Relaxed structures: BaCu4As2

Films of BaCu4As2 with (10-10) faces were cut to different thicknesses. Each has the bulk's composition, and bare surfaces. The in-plane lattice was held at the bulk's, and all atoms relaxed.

BaCu4As2 (R-3m), relaxed in PBEsol:
{"group": "R-3m", "cell": {"a": 4.147, "c": 24.425}, "sites": [["As", "6c", 0, 0, 0.2434], ["Ba", "3a", 0, 0, 0], ["Cu", "6c", 0, 0, 0.1442], ["Cu", "6c", 0, 0, 0.4441]]}

The (10-10) surface of BaCu4As2 (R-3m), 3.6 Å film, relaxed in PBEsol:
21
Lattice="24.4247 0 0 0 4.1466 0 0 0 15.3943" pbc="T T F"
Cu 21.458 2.073 5.833
As 2.74 2.073 6.02
Cu 19.052 2.073 6.495
As 13.981 2.073 6.643
As 21.919 0 6.892
Cu 4.935 2.073 6.934
Cu 3.004 0 7.038
Cu 11.662 2.073 7.281
Ba 24.367 2.073 7.332
Cu 12.938 0 7.436
Ba 16.283 0 7.697
Cu 19.628 0 7.959
Ba 8.199 2.073 8.062
Cu 20.904 2.073 8.113
Cu 5.138 0 8.357
As 10.648 0 8.503
Cu 3.207 2.073 8.46
As 18.586 2.073 8.751
Cu 13.514 2.073 8.9
As 5.401 2.073 9.374
Cu 11.108 2.073 9.561

The (10-10) surface of BaCu4As2 (R-3m), 3.6 Å film, relaxed in r2SCAN:
21
Lattice="24.7214 0 0 0 4.187 0 0 0 15.3943" pbc="T T F"
Cu 21.737 2.093 5.8
As 2.781 2.093 6.027
Cu 19.298 2.093 6.431
As 14.144 2.093 6.713
As 22.202 0 6.803
Cu 4.988 2.093 6.94
Cu 3.052 0 7.022
Cu 11.83 2.093 7.332
Ba 24.653 2.093 7.292
Cu 13.081 0 7.507
Ba 16.481 0 7.697
Cu 19.88 0 7.887
Ba 8.309 2.093 8.103
Cu 21.132 2.093 8.062
Cu 5.188 0 8.372
Cu 3.253 2.093 8.455
As 10.76 0 8.591
As 18.818 2.093 8.681
Cu 13.664 2.093 8.963
As 5.459 2.093 9.368
Cu 11.224 2.093 9.594

The (10-10) surface of BaCu4As2 (R-3m), 4.8 Å film, relaxed in PBEsol:
28
Lattice="24.4247 0 0 0 4.1466 0 0 0 16.5915" pbc="T T F"
Ba 8.015 2.073 6.319
As 2.838 2.073 6.386
As 22.457 0 6.578
Cu 11.614 2.073 6.834
As 13.984 2.073 6.96
Cu 20.037 0 7.1
Cu 21.436 2.073 7.073
As 10.213 0 7.227
Cu 4.966 2.073 7.217
Cu 3.344 0 7.385
Cu 12.961 0 7.512
Cu 6.042 0 7.797
Cu 19.014 2.073 7.771
Ba 0.107 2.073 8.209
Ba 16.176 0 8.382
Cu 21.694 0 8.821
Cu 10.241 2.073 8.794
Cu 3.322 2.073 9.079
Cu 12.939 2.073 9.207
Cu 11.317 0 9.374
As 6.07 2.073 9.365
Cu 19.272 0 9.519
Cu 20.671 2.073 9.492
As 2.299 0 9.632
Cu 4.67 0 9.757
As 18.251 2.073 10.014
As 13.446 0 10.206
Ba 8.268 0 10.272

The (10-10) surface of BaCu4As2 (R-3m), 4.8 Å film, relaxed in r2SCAN:
28
Lattice="24.7214 0 0 0 4.187 0 0 0 16.5915" pbc="T T F"
As 2.982 2.093 6.306
Ba 8.099 2.093 6.287
As 22.697 0 6.548
Cu 11.803 2.093 6.826
As 14.167 2.093 7.012
Cu 21.666 2.093 7.031
Cu 20.268 0 7.095
As 10.321 0 7.203
Cu 3.382 0 7.33
Cu 5.055 2.093 7.258
Cu 13.164 0 7.563
Cu 19.276 2.093 7.8
Cu 6.094 0 7.858
Ba 0.148 2.093 8.052
Ba 16.333 0 8.539
Cu 10.387 2.093 8.734
Cu 21.926 0 8.791
Cu 3.317 2.093 9.029
Cu 11.426 0 9.333
Cu 13.099 2.093 9.261
As 6.16 2.093 9.389
Cu 20.934 2.093 9.497
As 2.314 0 9.58
Cu 19.536 0 9.561
Cu 4.678 0 9.766
As 18.506 2.093 10.043
Ba 8.382 0 10.305
As 13.499 0 10.286

The (10-10) surface of BaCu4As2 (R-3m), 6.0 Å film, relaxed in PBEsol:
35
Lattice="24.4247 0 0 0 4.1466 0 0 0 17.7887" pbc="T T F"
Ba 15.304 0 5.586
As 12.853 2.073 5.881
As 4.835 2.073 6.587
Ba 8.482 2.073 6.894
Cu 21.697 2.073 6.923
As 22.725 0 7.026
Cu 19.25 2.073 7.058
Cu 12.622 0 7.225
As 16.74 2.073 7.492
Cu 4.944 0 7.741
Cu 20.464 0 7.695
Cu 17.962 0 7.834
Cu 11.498 2.073 7.818
Cu 14.237 2.073 7.91
As 10.258 0 8.455
Cu 6.129 2.073 8.538
Cu 3.702 2.073 8.678
Ba 0 2.073 8.894
Cu 20.723 2.073 9.111
As 14.167 0 9.334
Cu 18.296 2.073 9.25
Cu 10.187 2.073 9.879
Cu 6.463 0 9.954
Cu 19.48 0 10.048
Cu 12.927 2.073 9.971
Cu 3.961 0 10.094
As 7.685 2.073 10.297
Cu 11.802 0 10.563
Cu 5.175 2.073 10.731
As 1.7 0 10.763
Cu 2.728 2.073 10.865
Ba 15.943 2.073 10.895
As 19.59 2.073 11.202
As 11.572 2.073 11.908
Ba 9.121 0 12.202
